Relaxed structures: Ru3Ni

In Ru3Ni, one Ni atom in 9 was replaced by Cu or Au. All runs used one cell of 36 atoms, in which the atoms and the lattice relaxed.

Ru3Ni (P-6m2), relaxed in r2SCAN:
{"group": "P-6m2", "cell": {"a": 2.678, "c": 8.298}, "sites": [["Ni", "1a", 0, 0, 0], ["Ru", "1b", 0, 0, 0.5], ["Ru", "2i", "2/3", "1/3", 0.2471]]}

Ru3Ni (P-6m2), relaxed in r2SCAN+rVV10:
{"group": "P-6m2", "cell": {"a": 2.671, "c": 8.276}, "sites": [["Ni", "1a", 0, 0, 0], ["Ru", "1b", 0, 0, 0.5], ["Ru", "2h", "1/3", "2/3", 0.2468]]}

Cu substituting for Ni in Ru3Ni (P-6m2), 1 in 9, relaxed in r2SCAN:
{"group": "P-6m2", "cell": {"a": 8.038, "c": 8.311}, "sites": [["Cu", "1a", 0, 0, 0], ["Ni", "1c", "1/3", "2/3", 0], ["Ni", "1e", "2/3", "1/3", 0], ["Ni", "6l", 0.3346, 0.0001, 0], ["Ru", "1b", 0, 0, 0.5], ["Ru", "1d", "1/3", "2/3", 0.5], ["Ru", "1f", "2/3", "1/3", 0.5], ["Ru", "6m", 0.3338, 0.0004, 0.5], ["Ru", "6n", 0.111, 0.5555, 0.2473], ["Ru", "6n", 0.1116, 0.2232, 0.2491], ["Ru", "6n", 0.4439, 0.222, 0.2473]]}

Cu substituting for Ni in Ru3Ni (P-6m2), 1 in 9, relaxed in PBEsol:
{"group": "P-6m2", "cell": {"a": 8.0, "c": 8.29}, "sites": [["Cu", "1a", 0, 0, 0], ["Ni", "1c", "1/3", "2/3", 0], ["Ni", "1e", "2/3", "1/3", 0], ["Ni", "6l", 0.3347, 0.0001, 0], ["Ru", "1b", 0, 0, 0.5], ["Ru", "1d", "1/3", "2/3", 0.5], ["Ru", "1f", "2/3", "1/3", 0.5], ["Ru", "6m", 0.3337, 0.0003, 0.5], ["Ru", "6n", 0.111, 0.5555, 0.2474], ["Ru", "6n", 0.1116, 0.2231, 0.2491], ["Ru", "6n", 0.444, 0.222, 0.2475]]}

Cu substituting for Ni in Ru3Ni (P-6m2), 1 in 9, relaxed in r2SCAN+rVV10:
{"group": "P-6m2", "cell": {"a": 8.015, "c": 8.29}, "sites": [["Cu", "1a", 0, 0, 0], ["Ni", "1c", "1/3", "2/3", 0], ["Ni", "1e", "2/3", "1/3", 0], ["Ni", "6l", 0.3345, 0.0001, 0], ["Ru", "1b", 0, 0, 0.5], ["Ru", "1d", "1/3", "2/3", 0.5], ["Ru", "1f", "2/3", "1/3", 0.5], ["Ru", "6m", 0.3338, 0.0004, 0.5], ["Ru", "6n", 0.111, 0.5555, 0.2469], ["Ru", "6n", 0.1116, 0.2232, 0.2487], ["Ru", "6n", 0.444, 0.222, 0.247]]}

Au substituting for Ni in Ru3Ni (P-6m2), 1 in 9, relaxed in r2SCAN:
{"group": "P-6m2", "cell": {"a": 8.051, "c": 8.38}, "sites": [["Au", "1a", 0, 0, 0], ["Ni", "1c", "1/3", "2/3", 0], ["Ni", "1e", "2/3", "1/3", 0], ["Ni", "6l", 0.0012, 0.3404, 0], ["Ru", "1b", 0, 0, 0.5], ["Ru", "1d", "1/3", "2/3", 0.5], ["Ru", "1f", "2/3", "1/3", 0.5], ["Ru", "6m", 0.3352, 0.0008, 0.5], ["Ru", "6n", 0.1111, 0.5555, 0.2488], ["Ru", "6n", 0.1135, 0.2271, 0.2544], ["Ru", "6n", 0.4446, 0.2223, 0.248]]}

Au substituting for Ni in Ru3Ni (P-6m2), 1 in 9, relaxed in PBEsol:
{"group": "P-6m2", "cell": {"a": 8.013, "c": 8.355}, "sites": [["Au", "1a", 0, 0, 0], ["Ni", "1c", "1/3", "2/3", 0], ["Ni", "1e", "2/3", "1/3", 0], ["Ni", "6l", 0.0011, 0.3399, 0], ["Ru", "1b", 0, 0, 0.5], ["Ru", "1d", "1/3", "2/3", 0.5], ["Ru", "1f", "2/3", "1/3", 0.5], ["Ru", "6m", 0.3351, 0.0007, 0.5], ["Ru", "6n", 0.1111, 0.5555, 0.2489], ["Ru", "6n", 0.1134, 0.2268, 0.2541], ["Ru", "6n", 0.4446, 0.2223, 0.2481]]}

Au substituting for Ni in Ru3Ni (P-6m2), 1 in 9, relaxed in r2SCAN+rVV10:
{"group": "P-6m2", "cell": {"a": 8.027, "c": 8.358}, "sites": [["Au", "1a", 0, 0, 0], ["Ni", "1c", "1/3", "2/3", 0], ["Ni", "1e", "2/3", "1/3", 0], ["Ni", "6l", 0.0013, 0.3402, 0], ["Ru", "1b", 0, 0, 0.5], ["Ru", "1d", "1/3", "2/3", 0.5], ["Ru", "1f", "2/3", "1/3", 0.5], ["Ru", "6m", 0.3352, 0.0008, 0.5], ["Ru", "6n", 0.1111, 0.5555, 0.2485], ["Ru", "6n", 0.1135, 0.227, 0.2541], ["Ru", "6n", 0.4445, 0.2223, 0.2476]]}
